Relaxed structures: InGaZnO4

One point defect at a time was put into InGaZnO4: In vacancy; Ga-on-In antisite. The perfect cell has 28 atoms. Its lattice was held, and the atoms relaxed.

A neutral In vacancy in InGaZnO4 (R3m), 28-atom cell, spin-polarized, relaxed in PBEsol (VASP):
{"group": "R3m", "cell": {"a": 6.635, "c": 25.8}, "sites": [["Ga", "3a", 0, 0, 0.2123], ["Ga", "9b", 0.1671, 0.3341, 0.5481], ["In", "9b", 0.1679, 0.3357, 0.3293], ["O", "3a", 0, 0, 0.1341], ["O", "3a", 0, 0, 0.2865], ["O", "3a", 0, 0, 0.7062], ["O", "3a", 0, 0, 0.8789], ["O", "9b", 0.0027, 0.5014, 0.8742], ["O", "9b", 0.0238, 0.5119, 0.2873], ["O", "9b", 0.1685, 0.337, 0.4707], ["O", "9b", 0.1893, 0.3787, 0.0423], ["Zn", "3a", 0, 0, 0.7815], ["Zn", "9b", 0.1677, 0.3353, 0.1159]]}
